Relaxed structures: WSi2

Biaxial strain was applied to WSi2 in the (10-10) plane. Positive strain is tensile. The atoms and the rest of the lattice relaxed, so that the only stress is the imposed one.

WSi2 (P6222), -1% biaxial strain in the (10-10) plane, relaxed in r2SCAN (our DFT code):
{"group": "C222", "cell": {"a": 4.534, "b": 7.975, "c": 6.543}, "sites": [["Si", "4g", 0, 0.1631, 0], ["Si", "8l", 0.2453, 0.0818, 0.6666], ["W", "2b", 0, 0.5, 0], ["W", "4k", 0.25, 0.25, 0.3333]]}

WSi2 (P6222), -1% biaxial strain in the (10-10) plane, relaxed in PBEsol (our DFT code):
{"group": "C222", "cell": {"a": 4.53, "b": 7.97, "c": 6.537}, "sites": [["Si", "4g", 0, 0.1634, 0], ["Si", "8l", 0.2456, 0.0819, 0.6666], ["W", "2b", 0, 0.5, 0], ["W", "4k", 0.25, 0.25, 0.3333]]}

WSi2 (P6222), -1% biaxial strain in the (10-10) plane, relaxed in r2SCAN+D3(BJ) (our DFT code):
{"group": "C222", "cell": {"a": 4.512, "b": 7.934, "c": 6.516}, "sites": [["Si", "4g", 0, 0.1631, 0], ["Si", "8l", 0.2453, 0.0817, 0.6666], ["W", "2b", 0, 0.5, 0], ["W", "4k", 0.25, 0.25, 0.3333]]}

WSi2 (P6222), +1% biaxial strain in the (10-10) plane, relaxed in r2SCAN (our DFT code):
{"group": "C222", "cell": {"a": 4.626, "b": 7.895, "c": 6.675}, "sites": [["Si", "4g", 0, 0.1639, 0], ["Si", "8l", 0.2454, 0.0818, 0.6667], ["W", "2b", 0, 0.5, 0], ["W", "4k", 0.25, 0.25, 0.3333]]}

WSi2 (P6222), +1% biaxial strain in the (10-10) plane, relaxed in PBEsol (our DFT code):
{"group": "C222", "cell": {"a": 4.622, "b": 7.887, "c": 6.669}, "sites": [["Si", "4h", 0, 0.1641, 0.5], ["Si", "8l", 0.2457, 0.0819, 0.1667], ["W", "2c", 0, 0.5, 0.5], ["W", "4k", 0.25, 0.25, 0.8333]]}

WSi2 (P6222), +1% biaxial strain in the (10-10) plane, relaxed in r2SCAN+D3(BJ) (our DFT code):
{"group": "C222", "cell": {"a": 4.603, "b": 7.857, "c": 6.648}, "sites": [["Si", "4h", 0, 0.1639, 0.5], ["Si", "8l", 0.2453, 0.0818, 0.1667], ["W", "2c", 0, 0.5, 0.5], ["W", "4k", 0.25, 0.25, 0.8333]]}

WSi2 (P6222), +2% biaxial strain in the (10-10) plane, relaxed in r2SCAN (our DFT code):
{"group": "C222", "cell": {"a": 4.671, "b": 7.862, "c": 6.741}, "sites": [["Si", "4g", 0, 0.1643, 0], ["Si", "8l", 0.2454, 0.0818, 0.6666], ["W", "2b", 0, 0.5, 0], ["W", "4k", 0.25, 0.25, 0.3333]]}

WSi2 (P6222), +2% biaxial strain in the (10-10) plane, relaxed in PBEsol (our DFT code):
{"group": "C222", "cell": {"a": 4.668, "b": 7.853, "c": 6.735}, "sites": [["Si", "4h", 0, 0.1644, 0.5], ["Si", "8l", 0.2458, 0.082, 0.1666], ["W", "2c", 0, 0.5, 0.5], ["W", "4k", 0.25, 0.25, 0.8332]]}

WSi2 (P6222), +2% biaxial strain in the (10-10) plane, relaxed in AM05 (VASP):
{"group": "C222", "cell": {"a": 4.652, "b": 7.826, "c": 6.724}, "sites": [["Si", "4g", 0, 0.1644, 0], ["Si", "8l", 0.2458, 0.082, 0.6667], ["W", "2b", 0, 0.5, 0], ["W", "4k", 0.25, 0.25, 0.3332]]}

WSi2 (P6222), +2% biaxial strain in the (10-10) plane, relaxed in r2SCAN+D3(BJ) (our DFT code):
{"group": "C222", "cell": {"a": 4.648, "b": 7.824, "c": 6.714}, "sites": [["Si", "4g", 0, 0.1642, 0], ["Si", "8l", 0.2454, 0.0819, 0.6667], ["W", "2b", 0, 0.5, 0], ["W", "4k", 0.25, 0.25, 0.3333]]}

WSi2 (P6222), +2% biaxial strain in the (10-10) plane, relaxed in optB88-vdW (CP2K):
{"group": "C222", "cell": {"a": 4.739, "b": 7.97, "c": 6.774}, "sites": [["Si", "4h", 0, 0.1646, 0.5], ["Si", "8l", 0.2458, 0.0818, 0.1664], ["W", "2c", 0, 0.5, 0.5], ["W", "4k", 0.25, 0.25, 0.8333]]}

WSi2 (P6222), +2% biaxial strain in the (10-10) plane, other dimensions held, relaxed in r2SCAN (our DFT code):
{"group": "C222", "cell": {"a": 4.671, "b": 7.932, "c": 6.741}, "sites": [["Si", "4g", 0, 0.1642, 0], ["Si", "8l", 0.2455, 0.0818, 0.6666], ["W", "2b", 0, 0.5, 0], ["W", "4k", 0.25, 0.25, 0.3334]]}

WSi2 (P6222), +2% biaxial strain in the (10-10) plane, other dimensions held, relaxed in PBEsol (our DFT code):
{"group": "C222", "cell": {"a": 4.668, "b": 7.926, "c": 6.735}, "sites": [["Si", "4h", 0, 0.1644, 0.5], ["Si", "8l", 0.2459, 0.0819, 0.1666], ["W", "2c", 0, 0.5, 0.5], ["W", "4k", 0.25, 0.25, 0.8333]]}

WSi2 (P6222), +2% biaxial strain in the (10-10) plane, other dimensions held, relaxed in r2SCAN+D3(BJ) (our DFT code):
{"group": "C222", "cell": {"a": 4.648, "b": 7.893, "c": 6.714}, "sites": [["Si", "4g", 0, 0.1641, 0], ["Si", "8l", 0.2454, 0.0818, 0.6667], ["W", "2b", 0, 0.5, 0], ["W", "4k", 0.25, 0.25, 0.3333]]}
